Relaxed structures: Zr4Sn2CN

Films of Zr4Sn2CN with (11-20) faces were cut to different thicknesses. Each has the bulk's composition, and bare surfaces. The in-plane lattice was held at the bulk's, and all atoms relaxed.

Zr4Sn2CN (P-3m1), relaxed in r2SCAN:
{"group": "P-3m1", "cell": {"a": 3.341, "c": 14.63}, "sites": [["C", "1a", 0, 0, 0], ["N", "1b", 0, 0, 0.5], ["Sn", "2d", "1/3", "2/3", 0.7483], ["Zr", "2d", "1/3", "2/3", 0.0862], ["Zr", "2d", "1/3", "2/3", 0.4153]]}

The (11-20) surface of Zr4Sn2CN (P-3m1), 5.0 Å film, relaxed in r2SCAN:
24
Lattice="14.6301 0 0 0 5.7861 0 0 0 16.3051" pbc="T T F"
Zr 13.503 1.058 6.505
Zr 1.127 4.728 6.505
Sn 3.694 0.623 6.576
Zr 8.403 1.094 6.593
C 0 2.893 6.621
N 7.315 2.893 6.624
Zr 6.227 4.692 6.593
Sn 10.936 5.163 6.576
C 0 0 8.153
N 7.315 0 8.153
Zr 1.305 1.939 8.153
Zr 5.988 1.973 8.153
Sn 10.99 1.983 8.153
Sn 3.64 3.804 8.153
Zr 8.643 3.813 8.153
Zr 13.325 3.847 8.153
Sn 3.694 0.623 9.729
Zr 8.403 1.094 9.712
C 0 2.893 9.684
N 7.315 2.893 9.681
Zr 6.227 4.692 9.712
Sn 10.936 5.163 9.729
Zr 13.503 1.058 9.8
Zr 1.127 4.728 9.8

The (11-20) surface of Zr4Sn2CN (P-3m1), 5.0 Å film, relaxed in PBEsol:
24
Lattice="14.5599 0 0 0 5.7245 0 0 0 16.3051" pbc="T T F"
Sn 3.676 0.65 6.59
Zr 8.378 1.083 6.616
Zr 13.417 1.051 6.553
C 0 2.862 6.621
N 7.28 2.862 6.628
Zr 6.182 4.642 6.616
Zr 1.143 4.674 6.553
Sn 10.884 5.075 6.59
C 0 0 8.153
N 7.28 0 8.153
Zr 1.295 1.907 8.153
Zr 5.984 1.92 8.153
Sn 10.919 1.98 8.153
Sn 3.64 3.745 8.153
Zr 8.576 3.805 8.153
Zr 13.265 3.817 8.153
Sn 3.676 0.65 9.715
Zr 8.378 1.083 9.689
C 0 2.862 9.685
N 7.28 2.862 9.677
Zr 6.182 4.642 9.689
Sn 10.884 5.075 9.715
Zr 13.417 1.051 9.752
Zr 1.143 4.674 9.752

The (11-20) surface of Zr4Sn2CN (P-3m1), 6.6 Å film, relaxed in r2SCAN:
32
Lattice="14.6301 0 0 0 5.7861 0 0 0 17.9577" pbc="T T F"
Sn 3.716 0.691 6.439
Sn 10.915 5.095 6.439
Zr 13.48 1.082 6.458
Zr 1.15 4.704 6.458
Zr 8.416 1.108 6.553
C 0 2.893 6.643
Zr 6.214 4.679 6.553
N 7.315 2.893 6.66
Sn 10.966 2.046 7.816
Sn 3.664 3.74 7.816
C 0 0 8.075
N 7.315 0 8.128
Zr 1.283 1.922 8.152
Zr 6.045 1.923 8.179
Zr 8.585 3.863 8.179
Zr 13.348 3.864 8.152
Zr 8.585 0.97 9.779
Zr 13.348 0.971 9.806
N 7.315 2.893 9.829
Zr 1.283 4.815 9.806
Zr 6.045 4.816 9.779
C 0 2.893 9.883
Sn 3.664 0.847 10.142
Sn 10.966 4.939 10.142
C 0 0 11.315
N 7.315 0 11.298
Zr 6.214 1.785 11.404
Zr 8.416 4.001 11.404
Zr 1.15 1.811 11.5
Sn 10.915 2.202 11.518
Sn 3.716 3.584 11.518
Zr 13.48 3.975 11.5

The (11-20) surface of Zr4Sn2CN (P-3m1), 6.6 Å film, relaxed in PBEsol:
32
Lattice="14.5599 0 0 0 5.7245 0 0 0 17.9577" pbc="T T F"
Sn 3.688 0.725 6.54
Zr 13.399 1.069 6.509
Zr 1.161 4.655 6.509
Sn 10.871 5 6.54
Zr 8.389 1.097 6.589
C 0 2.862 6.645
Zr 6.171 4.627 6.589
N 7.28 2.862 6.667
Sn 10.91 2.03 7.877
Sn 3.65 3.694 7.877
C 0 0 8.089
N 7.28 0 8.135
Zr 1.268 1.899 8.167
Zr 6.029 1.891 8.191
Zr 8.531 3.834 8.191
Zr 13.292 3.825 8.167
Zr 8.531 0.972 9.767
Zr 13.292 0.963 9.79
N 7.28 2.862 9.823
Zr 1.268 4.762 9.79
Zr 6.029 4.753 9.767
C 0 2.862 9.869
Sn 3.65 0.832 10.081
Sn 10.91 4.893 10.081
C 0 0 11.312
N 7.28 0 11.291
Zr 1.161 1.793 11.449
Zr 6.171 1.765 11.368
Sn 10.871 2.138 11.418
Sn 3.688 3.587 11.418
Zr 13.399 3.931 11.449
Zr 8.389 3.96 11.368

The (11-20) surface of Zr4Sn2CN (P-3m1), 8.3 Å film, relaxed in r2SCAN:
40
Lattice="14.6301 0 0 0 5.7861 0 0 0 19.6103" pbc="T T F"
Sn 3.719 0.703 6.429
Sn 10.912 5.083 6.429
Zr 13.461 1.067 6.487
Zr 1.169 4.719 6.487
Zr 8.425 1.091 6.578
C 0 2.893 6.595
Zr 6.205 4.695 6.578
N 7.315 2.893 6.673
Sn 10.958 1.964 7.962
Sn 3.672 3.822 7.962
C 0 0 8.083
N 7.315 0 8.147
Zr 1.292 1.921 8.09
Zr 6.021 1.912 8.141
Zr 8.609 3.874 8.141
Zr 13.338 3.865 8.09
Sn 3.659 0.836 9.805
Zr 8.532 0.998 9.805
Zr 13.403 0.993 9.805
C 0 2.893 9.805
N 7.315 2.893 9.805
Zr 1.227 4.793 9.805
Zr 6.098 4.788 9.805
Sn 10.971 4.951 9.805
C 0 0 11.527
N 7.315 0 11.464
Zr 1.292 1.921 11.52
Zr 6.021 1.912 11.469
Zr 8.609 3.874 11.469
Zr 13.338 3.865 11.52
Sn 10.958 1.964 11.648
Sn 3.672 3.822 11.648
N 7.315 2.893 12.938
Zr 8.425 1.091 13.032
C 0 2.893 13.015
Zr 6.205 4.695 13.032
Zr 13.461 1.067 13.124
Zr 1.169 4.719 13.124
Sn 3.719 0.703 13.182
Sn 10.912 5.083 13.182

The (11-20) surface of Zr4Sn2CN (P-3m1), 8.3 Å film, relaxed in PBEsol:
40
Lattice="14.5599 0 0 0 5.7245 0 0 0 19.6103" pbc="T T F"
Sn 3.697 0.728 6.476
Zr 13.386 1.05 6.531
Zr 1.174 4.674 6.531
Sn 10.863 4.997 6.476
Zr 8.4 1.082 6.617
C 0 2.862 6.616
Zr 6.16 4.643 6.617
N 7.28 2.862 6.687
Sn 10.907 1.954 7.993
Sn 3.653 3.771 7.993
C 0 0 8.103
Zr 1.28 1.899 8.112
Zr 13.28 3.826 8.112
N 7.28 0 8.161
Zr 6.008 1.883 8.163
Zr 8.552 3.842 8.163
Sn 3.64 0.842 9.805
Zr 8.496 0.982 9.805
Zr 13.334 0.977 9.805
C 0 2.862 9.805
N 7.28 2.862 9.805
Zr 1.225 4.747 9.805
Zr 6.064 4.742 9.805
Sn 10.919 4.883 9.805
N 7.28 0 11.449
Zr 6.008 1.883 11.447
Zr 8.552 3.842 11.447
C 0 0 11.507
Zr 1.28 1.899 11.498
Zr 13.28 3.826 11.498
Sn 10.907 1.954 11.617
Sn 3.653 3.771 11.617
N 7.28 2.862 12.923
Zr 8.4 1.082 12.993
C 0 2.862 12.994
Zr 6.16 4.643 12.993
Sn 3.697 0.728 13.135
Zr 13.386 1.05 13.079
Zr 1.174 4.674 13.079
Sn 10.863 4.997 13.135
